Relaxed structures: SnGe2O6

The Ge and Sn atoms of SnGe2O6 were arranged in different patterns on the sites that they share. All patterns used one cell of 18 atoms with 6 of these sites, and the atoms and the lattice relaxed.

SnGe2O6 (C2), C2 order with 67% unlike pairs, relaxed in r2SCAN (VASP):
{"group": "C2", "cell": {"a": 9.151, "b": 4.938, "c": 5.856, "beta": 90.03}, "sites": [["Ge", "4c", 0.2244, 0.7779, 0.841], ["O", "4c", 0.0517, 0.6695, 0.7578], ["O", "4c", 0.1555, 0.2075, 0.3844], ["O", "4c", 0.2151, 0.1255, 0.9034], ["Sn", "2b", 0, 0.439, 0.5]]}

SnGe2O6 (C2), C2 order with 67% unlike pairs, relaxed in PBE (Quantum ESPRESSO):
{"group": "C2", "cell": {"a": 9.364, "b": 5.05, "c": 5.95, "beta": 90.27}, "sites": [["Ge", "4c", 0.2278, 0.2256, 0.1596], ["O", "4c", 0.057, 0.3289, 0.2448], ["O", "4c", 0.1512, 0.7862, 0.6167], ["O", "4c", 0.2169, 0.8831, 0.0934], ["Sn", "2b", 0, 0.5522, 0.5]]}

SnGe2O6 (C2), C2 order with 67% unlike pairs, relaxed in optB88-vdW (SIESTA):
{"group": "C2", "cell": {"a": 8.884, "b": 4.918, "c": 5.968, "beta": 90.22}, "sites": [["Ge", "4c", 0.2198, 0.2208, 0.1564], ["O", "4c", 0.0346, 0.3274, 0.2301], ["O", "4c", 0.1641, 0.8099, 0.6067], ["O", "4c", 0.207, 0.8612, 0.1013], ["Sn", "2b", 0, 0.5615, 0.5]]}

SnGe2O6 (P1), P1 order with 67% unlike pairs, relaxed in r2SCAN (VASP):
18
Lattice="2.3445 -4.6318 -0.003 -4.9419 0.1369 -0.0099 0.0244 0.0051 -11.7202" pbc="T T T"
O -0.928 -4.071 -11.192
Ge -1.42 -2.476 -10.704
O -3.138 -2.517 -10.338
O -0.651 -1.937 -9.211
Ge 1.061 -2.071 -8.838
O -3.304 -0.369 -8.359
O 1.37 -3.175 -7.513
Sn -2.16 0.063 -6.841
O -1.056 -1.393 -6.167
O -0.941 -4.073 -5.332
Ge -1.432 -2.479 -4.844
O -3.15 -2.519 -4.478
O -0.663 -1.939 -3.35
Ge 1.049 -2.074 -2.978
O -3.316 -0.372 -2.499
O 1.358 -3.178 -1.652
Sn -2.172 0.061 -0.981
O -1.068 -1.395 -0.307

SnGe2O6 (P1), P1 order with 67% unlike pairs, relaxed in PBE (Quantum ESPRESSO):
18
Lattice="2.3977 -4.7451 -0.0147 -5.0523 0.1411 -0.0094 0.0256 -0.0239 -11.9055" pbc="T T T"
O -0.956 -4.145 -11.396
Ge -1.432 -2.531 -10.884
O -3.163 -2.587 -10.488
O -0.621 -2.027 -9.38
Ge 1.103 -2.177 -8.979
O -3.385 -0.45 -8.477
O 1.369 -3.31 -7.645
Sn 0.147 -4.695 -6.964
O -1.11 -1.399 -6.261
O -0.969 -4.133 -5.444
Ge -1.445 -2.519 -4.931
O -3.176 -2.575 -4.535
O -0.634 -2.015 -3.427
Ge 1.09 -2.165 -3.026
O -3.398 -0.438 -2.524
O 1.357 -3.298 -1.692
Sn 0.135 -4.683 -1.011
O -1.123 -1.387 -0.309

SnGe2O6 (P1), P1 order with 67% unlike pairs, relaxed in optB88-vdW (SIESTA):
18
Lattice="2.3381 -4.5038 -0.0039 -4.9218 0.1364 -0.0119 0.0199 0.0007 -11.9397" pbc="T T T"
O -0.944 -4.106 -11.335
Ge -1.425 -2.446 -10.892
O -3.196 -2.515 -10.565
O -0.716 -1.811 -9.354
Ge -3.876 -1.843 -9.03
O -3.305 -0.213 -8.583
O 1.453 -3.022 -7.607
Sn -2.146 0.059 -6.97
O -0.967 -1.431 -6.333
O -0.954 -4.106 -5.365
Ge -1.435 -2.447 -4.922
O -3.206 -2.515 -4.596
O -0.726 -1.812 -3.384
Ge -3.886 -1.844 -3.06
O -3.315 -0.214 -2.613
O 1.443 -3.022 -1.637
Sn -2.156 0.059 -1
O -0.977 -1.431 -0.363

SnGe2O6 (C2), C2 order with 33% unlike pairs, relaxed in r2SCAN (VASP):
{"group": "C2", "cell": {"a": 8.774, "b": 5.015, "c": 11.892, "beta": 90.17}, "sites": [["Ge", "4c", 0.0009, 0.5572, 0.2358], ["Ge", "4c", 0.2226, 0.2293, 0.0797], ["O", "4c", 0.0275, 0.361, 0.6436], ["O", "4c", 0.045, 0.3553, 0.1197], ["O", "4c", 0.1488, 0.7733, 0.2725], ["O", "4c", 0.1578, 0.7509, 0.8015], ["O", "4c", 0.1875, 0.8525, 0.5447], ["O", "4c", 0.1955, 0.9031, 0.0328], ["Sn", "4c", 0.2235, 0.2175, 0.5948]]}

SnGe2O6 (C2), C2 order with 33% unlike pairs, relaxed in PBE (Quantum ESPRESSO):
{"group": "C2", "cell": {"a": 8.941, "b": 5.191, "c": 12.053, "beta": 90.02}, "sites": [["Ge", "4c", 0.0013, 0.5487, 0.2356], ["Ge", "4c", 0.2258, 0.2316, 0.079], ["O", "4c", 0.0325, 0.3621, 0.6436], ["O", "4c", 0.0492, 0.3509, 0.1208], ["O", "4c", 0.1476, 0.7604, 0.2725], ["O", "4c", 0.1549, 0.7392, 0.803], ["O", "4c", 0.1872, 0.8695, 0.5424], ["O", "4c", 0.195, 0.9152, 0.0301], ["Sn", "4c", 0.2266, 0.2223, 0.5942]]}

SnGe2O6 (C2), P1 order with 33% unlike pairs, relaxed in r2SCAN (VASP):
{"group": "C2", "cell": {"a": 8.785, "b": 5.007, "c": 11.892, "beta": 90.21}, "sites": [["Ge", "4c", 0.0015, 0.5575, 0.2357], ["Ge", "4c", 0.2229, 0.2285, 0.0798], ["O", "4c", 0.0272, 0.3612, 0.6436], ["O", "4c", 0.0456, 0.3548, 0.1198], ["O", "4c", 0.149, 0.7742, 0.2725], ["O", "4c", 0.1572, 0.7512, 0.8016], ["O", "4c", 0.1879, 0.8525, 0.5448], ["O", "4c", 0.1959, 0.9016, 0.0332], ["Sn", "4c", 0.2231, 0.2185, 0.5948]]}

SnGe2O6 (C2), P1 order with 33% unlike pairs, relaxed in PBE (Quantum ESPRESSO):
{"group": "C2", "cell": {"a": 8.94, "b": 5.19, "c": 12.052, "beta": 90.02}, "sites": [["Ge", "4c", 0.0015, 0.5487, 0.7356], ["Ge", "4c", 0.2258, 0.2313, 0.579], ["O", "4c", 0.0323, 0.3623, 0.1435], ["O", "4c", 0.0492, 0.3506, 0.6209], ["O", "4c", 0.1478, 0.7605, 0.7724], ["O", "4c", 0.1548, 0.7392, 0.303], ["O", "4c", 0.1871, 0.8698, 0.0423], ["O", "4c", 0.1951, 0.9149, 0.5301], ["Sn", "4c", 0.2265, 0.2226, 0.0942]]}
